Relaxed structures: Cd3Zn3Se2Te4

In Cd3Zn3Se2Te4, one Se atom in 4 (next to 4 Cd) was replaced by P or Cl. All runs used one cell of 24 atoms, in which the atoms and the lattice relaxed.

Cd3Zn3Se2Te4 (Pm), relaxed in r2SCAN (our DFT code):
{"group": "Pm", "cell": {"a": 7.571, "b": 4.377, "c": 10.751, "beta": 90.09}, "sites": [["Cd", "1a", 0.0126, 0, 0.9976], ["Cd", "1a", 0.3216, 0, 0.3366], ["Cd", "1b", 0.8422, 0.5, 0.3299], ["Se", "1a", 0.9991, 0, 0.2445], ["Se", "1b", 0.1784, 0.5, 0.9127], ["Te", "1a", 0.3306, 0, 0.5983], ["Te", "1a", 0.6565, 0, 0.9136], ["Te", "1b", 0.4972, 0.5, 0.2334], ["Te", "1b", 0.8382, 0.5, 0.594], ["Zn", "1a", 0.6675, 0, 0.6689], ["Zn", "1b", 0.1691, 0.5, 0.6829], ["Zn", "1b", 0.4871, 0.5, 0.9875]]}

Cd3Zn3Se2Te4 (Pm), relaxed in PBEsol (our DFT code):
{"group": "Pm", "cell": {"a": 7.509, "b": 4.341, "c": 10.653, "beta": 90.07}, "sites": [["Cd", "1a", 0.0121, 0, 0.9977], ["Cd", "1a", 0.3219, 0, 0.3367], ["Cd", "1b", 0.8423, 0.5, 0.33], ["Se", "1a", 0.9993, 0, 0.2447], ["Se", "1b", 0.1776, 0.5, 0.913], ["Te", "1a", 0.3307, 0, 0.5982], ["Te", "1a", 0.6566, 0, 0.9136], ["Te", "1b", 0.4975, 0.5, 0.2338], ["Te", "1b", 0.8384, 0.5, 0.5937], ["Zn", "1a", 0.6677, 0, 0.6684], ["Zn", "1b", 0.169, 0.5, 0.6826], ["Zn", "1b", 0.487, 0.5, 0.9876]]}

Cd3Zn3Se2Te4 (Pm), relaxed in SOGGA (VASP):
{"group": "Pm", "cell": {"a": 7.484, "b": 4.326, "c": 10.621, "beta": 90.08}, "sites": [["Cd", "1a", 0.0124, 0, 0.9977], ["Cd", "1a", 0.3221, 0, 0.337], ["Cd", "1b", 0.8418, 0.5, 0.3303], ["Se", "1a", 0.9991, 0, 0.2448], ["Se", "1b", 0.1779, 0.5, 0.9127], ["Te", "1a", 0.3307, 0, 0.5985], ["Te", "1a", 0.6568, 0, 0.9137], ["Te", "1b", 0.4973, 0.5, 0.2334], ["Te", "1b", 0.8382, 0.5, 0.5939], ["Zn", "1a", 0.6677, 0, 0.6685], ["Zn", "1b", 0.1688, 0.5, 0.6824], ["Zn", "1b", 0.4872, 0.5, 0.9872]]}

Cd3Zn3Se2Te4 (Pm), relaxed in r2SCAN+SOC (our DFT code):
{"group": "Pm", "cell": {"a": 7.572, "b": 4.377, "c": 10.751, "beta": 90.09}, "sites": [["Cd", "1a", 0.0127, 0, 0.9976], ["Cd", "1a", 0.3216, 0, 0.3366], ["Cd", "1b", 0.8423, 0.5, 0.3298], ["Se", "1a", 0.9992, 0, 0.2445], ["Se", "1b", 0.1783, 0.5, 0.9127], ["Te", "1a", 0.3306, 0, 0.5983], ["Te", "1a", 0.6565, 0, 0.9136], ["Te", "1b", 0.4972, 0.5, 0.2334], ["Te", "1b", 0.8382, 0.5, 0.5939], ["Zn", "1a", 0.6675, 0, 0.6689], ["Zn", "1b", 0.1691, 0.5, 0.683], ["Zn", "1b", 0.487, 0.5, 0.9875]]}

Cd3Zn3Se2Te4 (Pm), relaxed in HSE06 (our DFT code):
{"group": "Pm", "cell": {"a": 7.598, "b": 4.392, "c": 10.779, "beta": 90.08}, "sites": [["Cd", "1a", 0.0121, 0, 0.998], ["Cd", "1a", 0.3218, 0, 0.336], ["Cd", "1b", 0.8427, 0.5, 0.3293], ["Se", "1a", 0.9996, 0, 0.2448], ["Se", "1b", 0.1772, 0.5, 0.9134], ["Te", "1a", 0.3305, 0, 0.5976], ["Te", "1a", 0.6571, 0, 0.9138], ["Te", "1b", 0.4977, 0.5, 0.2347], ["Te", "1b", 0.8382, 0.5, 0.593], ["Zn", "1a", 0.6674, 0, 0.6685], ["Zn", "1b", 0.1689, 0.5, 0.6829], ["Zn", "1b", 0.4868, 0.5, 0.988]]}

Cd3Zn3Se2Te4 (Pm), relaxed in WC (SIESTA):
{"group": "Pm", "cell": {"a": 7.552, "b": 4.374, "c": 10.709, "beta": 90.05}, "sites": [["Cd", "1a", 0.0141, 0, 0.9985], ["Cd", "1a", 0.3213, 0, 0.337], ["Cd", "1b", 0.8419, 0.5, 0.3285], ["Se", "1a", 0.9989, 0, 0.2451], ["Se", "1b", 0.1761, 0.5, 0.9137], ["Te", "1a", 0.3305, 0, 0.5983], ["Te", "1a", 0.6588, 0, 0.9143], ["Te", "1b", 0.4963, 0.5, 0.235], ["Te", "1b", 0.8383, 0.5, 0.5919], ["Zn", "1a", 0.6685, 0, 0.6677], ["Zn", "1b", 0.1683, 0.5, 0.6824], ["Zn", "1b", 0.4869, 0.5, 0.9876]]}

P substituting for Se (next to 4 Cd) in Cd3Zn3Se2Te4 (Pm), 1 in 4, relaxed in r2SCAN (our DFT code):
24
Lattice="-7.5099 4.3544 0.004 7.5099 4.3544 -0.004 0.0056 4.3544 -10.7684" pbc="T T T"
Cd -7.399 8.709 -10.645
Te 3.753 6.504 -8.251
P -0.002 4.354 -8.155
Te -3.757 6.559 -8.247
Se -0.034 8.709 -8.126
Cd 2.285 4.354 -7.151
Cd -1.091 6.418 -7.25
Cd 2.41 8.709 -7.172
Cd -1.091 10.999 -7.25
Te -1.219 6.534 -4.392
Te 6.291 6.529 -4.396
Te 2.483 8.709 -4.351
Te 2.486 4.354 -4.341
Zn -2.491 4.354 -3.558
Zn 5.022 4.354 -3.556
Zn 1.264 2.177 -3.408
Zn 1.264 6.532 -3.408
Se 1.327 2.166 -0.95
Te -2.581 4.354 -0.931
Te 4.942 4.354 -0.935
Se 1.327 6.543 -0.95
Zn 3.645 2.184 -0.131
Zn 3.645 6.524 -0.131
Cd 0.109 4.354 -0.01

P substituting for Se (next to 4 Cd) in Cd3Zn3Se2Te4 (Pm), 1 in 4, relaxed in PBEsol (our DFT code):
24
Lattice="-7.4556 4.3101 0.0055 7.4556 4.3101 -0.0055 0.0078 4.3101 -10.6711" pbc="T T T"
Cd -7.348 8.62 -10.549
Te 3.733 6.433 -8.171
Te -3.723 6.497 -8.166
P 0.002 4.31 -8.082
Se -0.032 8.62 -8.051
Cd -1.085 6.352 -7.183
Cd -1.085 10.889 -7.183
Cd 2.266 4.31 -7.084
Cd 2.396 8.62 -7.112
Te -1.205 6.468 -4.359
Te 6.25 6.462 -4.364
Te 2.473 4.31 -4.306
Te 2.468 8.62 -4.318
Zn -2.472 4.31 -3.531
Zn 4.987 4.31 -3.527
Zn 1.256 2.155 -3.381
Zn 1.256 6.465 -3.381
Se 1.312 2.142 -0.938
Te -2.56 4.31 -0.922
Te 4.91 4.31 -0.925
Se 1.312 6.478 -0.938
Zn 3.616 2.163 -0.125
Zn 3.616 6.458 -0.125
Cd 0.103 4.31 -0.009

P substituting for Se (next to 4 Cd) in Cd3Zn3Se2Te4 (Pm), 1 in 4, relaxed in SOGGA (VASP):
24
Lattice="-7.4255 4.2956 0.0054 7.4255 4.2956 -0.0054 0.0076 4.2956 -10.641" pbc="T T T"
Cd -7.317 8.591 -10.522
Te 3.718 6.41 -8.152
P 0 4.296 -8.061
Te -3.707 6.477 -8.146
Se -0.036 8.591 -8.026
Cd -1.082 6.33 -7.157
Cd 6.343 6.557 -7.162
Cd 2.257 4.296 -7.062
Cd 2.388 8.591 -7.091
Te 2.462 4.296 -4.291
Te -1.202 6.446 -4.345
Te 6.223 6.44 -4.35
Te 2.457 8.591 -4.305
Zn -2.463 4.296 -3.52
Zn 4.966 4.296 -3.516
Zn 1.249 2.148 -3.373
Zn 1.249 6.444 -3.373
Se 1.308 2.135 -0.938
Te -2.549 4.296 -0.92
Te 4.892 4.296 -0.922
Se 1.308 6.457 -0.938
Zn 3.604 2.155 -0.127
Zn 3.604 6.436 -0.127
Cd 0.104 4.296 -0.007

P substituting for Se (next to 4 Cd) in Cd3Zn3Se2Te4 (Pm), 1 in 4, relaxed in r2SCAN+SOC (our DFT code):
24
Lattice="-7.5565 4.3448 0.0112 7.5565 4.3448 -0.0112 0.016 4.3448 -10.7328" pbc="T T T"
Cd -7.432 8.69 -10.592
Te -3.767 6.546 -8.211
Te 3.79 6.489 -8.223
P 0.008 4.345 -8.114
Se -0.027 8.69 -8.093
Cd 2.294 4.345 -7.15
Cd -1.097 6.398 -7.237
Cd 2.424 8.69 -7.163
Cd -1.097 10.981 -7.237
Te -1.218 6.521 -4.37
Te 6.339 6.514 -4.381
Te 2.516 4.345 -4.331
Te 2.509 8.69 -4.34
Zn 5.053 4.345 -3.554
Zn -2.505 4.345 -3.548
Zn 1.276 2.174 -3.403
Zn 1.276 6.515 -3.403
Se 1.339 2.161 -0.946
Te -2.594 4.345 -0.919
Te 4.977 4.345 -0.927
Se 1.339 6.529 -0.946
Zn 3.659 2.182 -0.133
Zn 3.659 6.508 -0.133
Cd 0.109 4.345 -0.008

P substituting for Se (next to 4 Cd) in Cd3Zn3Se2Te4 (Pm), 1 in 4, relaxed in HSE06 (our DFT code):
24
Lattice="-7.5451 4.355 0.0036 7.5451 4.355 -0.0036 0.0051 4.355 -10.8261" pbc="T T T"
Cd -7.444 8.71 -10.703
Te 3.775 6.505 -8.289
Te -3.771 6.56 -8.285
P 0 4.355 -8.202
Se -0.021 8.71 -8.174
Cd -1.098 6.425 -7.285
Cd -1.098 10.995 -7.285
Cd 2.289 4.355 -7.178
Cd 2.42 8.71 -7.203
Te 2.5 4.355 -4.372
Te -1.219 6.536 -4.428
Te 6.326 6.529 -4.431
Te 2.499 8.71 -4.381
Zn -2.5 4.355 -3.581
Zn 5.043 4.355 -3.578
Zn 1.267 2.177 -3.424
Zn 1.267 6.533 -3.424
Se 1.325 2.166 -0.948
Te -2.586 4.355 -0.937
Te 4.971 4.355 -0.939
Se 1.325 6.544 -0.948
Zn 3.656 2.186 -0.133
Zn 3.656 6.524 -0.133
Cd 0.103 4.355 -0.011

P substituting for Se (next to 4 Cd) in Cd3Zn3Se2Te4 (Pm), 1 in 4, relaxed in WC (SIESTA):
24
Lattice="-7.4843 4.3475 0.0001 7.4843 4.3475 -0.0001 0.0001 4.3475 -10.7364" pbc="T T T"
Cd 0.114 8.695 -10.734
Cd -7.374 8.695 -10.609
Te 3.736 6.482 -8.203
Te -3.748 6.56 -8.203
P -0.01 4.347 -8.135
Se -0.046 8.695 -8.096
Cd -1.086 6.402 -7.242
Cd 2.4 8.695 -7.16
Cd -1.086 10.988 -7.242
Cd 2.252 4.347 -7.116
Te -1.21 6.524 -4.409
Te 6.274 6.518 -4.41
Te 2.473 8.695 -4.35
Te 2.477 4.347 -4.326
Zn -2.475 4.347 -3.562
Zn -2.469 8.695 -3.553
Zn 1.256 2.171 -3.398
Zn 1.256 6.524 -3.398
Se 1.301 2.16 -0.933
Te -2.56 4.347 -0.926
Te 4.94 4.347 -0.921
Se 1.301 6.535 -0.933
Zn 3.627 2.182 -0.12
Zn 3.627 6.513 -0.12

Cl substituting for Se (next to 4 Cd) in Cd3Zn3Se2Te4 (Pm), 1 in 4, relaxed in r2SCAN (our DFT code):
24
Lattice="-7.5808 4.4069 0.0282 7.5808 4.4069 -0.0282 0.0402 4.4069 -10.8142" pbc="T T T"
Te -3.793 6.591 -8.285
Te 3.788 6.629 -8.313
Cl 0.022 4.407 -8.207
Se 0.041 8.814 -8.183
Cd 2.551 4.407 -7.165
Cd -1.191 6.689 -7.202
Cd -1.191 10.939 -7.202
Cd 2.467 8.814 -7.147
Te 2.504 4.407 -4.358
Te -1.225 6.606 -4.362
Te 6.356 6.615 -4.39
Te 2.511 8.814 -4.341
Zn 5.064 4.407 -3.57
Zn -2.518 4.407 -3.547
Zn 1.294 2.203 -3.43
Zn 1.294 6.61 -3.43
Se 1.366 2.221 -0.959
Se 1.366 6.593 -0.959
Te -2.605 4.407 -0.912
Te 4.964 4.407 -0.923
Zn 3.699 6.622 -0.162
Cd 0.117 8.814 -0.189
Zn -3.882 6.599 -0.133
Cd 0.103 4.407 -0.044

Cl substituting for Se (next to 4 Cd) in Cd3Zn3Se2Te4 (Pm), 1 in 4, relaxed in PBEsol (our DFT code):
24
Lattice="-7.5157 4.3698 0.0245 7.5157 4.3698 -0.0245 0.035 4.3698 -10.7125" pbc="T T T"
Te -3.761 6.534 -8.207
Te 3.754 6.575 -8.232
Cl 0.015 4.37 -8.116
Se 0.043 8.74 -8.106
Cd 2.527 4.37 -7.097
Cd -1.184 6.633 -7.138
Cd 2.449 8.74 -7.075
Cd -1.184 10.846 -7.138
Te 6.303 6.559 -4.353
Te 2.481 4.37 -4.315
Te -1.213 6.55 -4.329
Te 2.489 8.74 -4.297
Zn -2.493 4.37 -3.524
Zn 5.023 4.37 -3.547
Zn 1.282 2.184 -3.398
Zn 1.282 6.555 -3.398
Se 1.345 2.2 -0.941
Te -2.581 4.37 -0.907
Te 4.919 4.37 -0.918
Se 1.345 6.54 -0.941
Zn 3.667 6.566 -0.159
Cd 0.106 8.74 -0.172
Zn -3.849 6.543 -0.135
Cd 0.097 4.37 -0.043

Cl substituting for Se (next to 4 Cd) in Cd3Zn3Se2Te4 (Pm), 1 in 4, relaxed in SOGGA (VASP):
24
Lattice="-7.4901 4.3556 0.0262 7.4901 4.3556 -0.0262 0.0374 4.3556 -10.6736" pbc="T T T"
Te -3.747 6.513 -8.179
Te 3.743 6.554 -8.205
Cl 0.013 4.356 -8.093
Se 0.044 8.711 -8.076
Cd 2.512 4.356 -7.074
Cd -1.178 6.609 -7.109
Cd -1.178 10.814 -7.109
Cd 2.443 8.711 -7.046
Te 2.471 4.356 -4.299
Te -1.209 6.529 -4.309
Te 6.281 6.538 -4.335
Te 2.48 8.711 -4.277
Zn -2.484 4.356 -3.51
Zn 5.005 4.356 -3.537
Zn 1.277 2.178 -3.387
Zn 1.277 6.533 -3.387
Se 1.345 2.194 -0.939
Te -2.571 4.356 -0.901
Te 4.904 4.356 -0.916
Se 1.345 6.517 -0.939
Zn 3.659 6.544 -0.161
Cd 0.108 8.711 -0.172
Zn -3.832 6.523 -0.135
Cd 0.099 4.356 -0.046

Cl substituting for Se (next to 4 Cd) in Cd3Zn3Se2Te4 (Pm), 1 in 4, relaxed in r2SCAN+SOC (our DFT code):
24
Lattice="-7.5813 4.407 0.0281 7.5813 4.407 -0.0281 0.04 4.407 -10.8135" pbc="T T T"
Te -3.793 6.592 -8.284
Te 3.788 6.63 -8.312
Cl 0.023 4.407 -8.207
Se 0.041 8.814 -8.182
Cd 2.55 4.407 -7.165
Cd -1.19 6.688 -7.202
Cd -1.19 10.94 -7.202
Cd 2.467 8.814 -7.147
Te 2.504 4.407 -4.358
Te -1.225 6.606 -4.363
Te 6.356 6.615 -4.391
Te 2.511 8.814 -4.34
Zn 5.065 4.407 -3.571
Zn -2.518 4.407 -3.547
Zn 1.294 2.203 -3.429
Zn 1.294 6.611 -3.429
Se 1.366 2.221 -0.957
Se 1.366 6.593 -0.957
Te -2.605 4.407 -0.912
Te 4.964 4.407 -0.923
Zn 3.699 6.622 -0.161
Cd 0.117 8.814 -0.188
Zn -3.883 6.599 -0.133
Cd 0.103 4.407 -0.043

Cl substituting for Se (next to 4 Cd) in Cd3Zn3Se2Te4 (Pm), 1 in 4, relaxed in HSE06 (our DFT code):
24
Lattice="-7.6121 4.4296 0.0268 7.6121 4.4296 -0.0268 0.0383 4.4296 -10.8377" pbc="T T T"
Te -3.805 6.624 -8.282
Te 3.807 6.665 -8.309
Cl 0.044 4.43 -8.227
Se 0.042 8.859 -8.197
Cd 2.573 4.43 -7.189
Cd -1.185 6.721 -7.228
Cd 2.473 8.859 -7.172
Cd -1.185 10.998 -7.228
Te 2.515 4.43 -4.38
Te -1.236 6.641 -4.377
Te 6.376 6.648 -4.404
Te 2.52 8.859 -4.36
Zn -2.531 4.43 -3.557
Zn 5.082 4.43 -3.576
Zn 1.296 2.216 -3.444
Zn 1.296 6.644 -3.444
Se 1.362 2.234 -0.957
Se 1.362 6.625 -0.957
Te -2.617 4.43 -0.906
Te 4.978 4.43 -0.915
Cd 0.113 8.859 -0.204
Zn -3.905 6.631 -0.121
Zn 3.707 6.658 -0.147
Cd 0.098 4.43 -0.038

Cl substituting for Se (next to 4 Cd) in Cd3Zn3Se2Te4 (Pm), 1 in 4, relaxed in WC (SIESTA):
24
Lattice="-7.5625 4.4064 0.0248 7.5625 4.4064 -0.0248 0.0354 4.4064 -10.7748" pbc="T T T"
Te 3.769 6.636 -8.269
Cl 0.018 4.406 -8.172
Te -3.793 6.583 -8.244
Se 0.041 8.813 -8.144
Cd -1.19 6.678 -7.195
Cd -1.19 10.948 -7.195
Cd 2.537 4.406 -7.144
Cd 2.459 8.813 -7.105
Te -1.222 6.605 -4.369
Te 6.341 6.615 -4.394
Te 2.495 4.406 -4.344
Te 2.506 8.813 -4.316
Zn 5.059 4.406 -3.574
Zn -2.5 4.406 -3.544
Zn 1.285 2.204 -3.424
Zn 1.285 6.609 -3.424
Se 1.342 2.223 -0.942
Te -2.582 4.406 -0.899
Te 4.96 4.406 -0.918
Se 1.342 6.59 -0.942
Zn 3.686 6.621 -0.161
Cd -7.441 4.406 -0.142
Zn -3.876 6.598 -0.136
Cd 0.111 4.406 -0.026
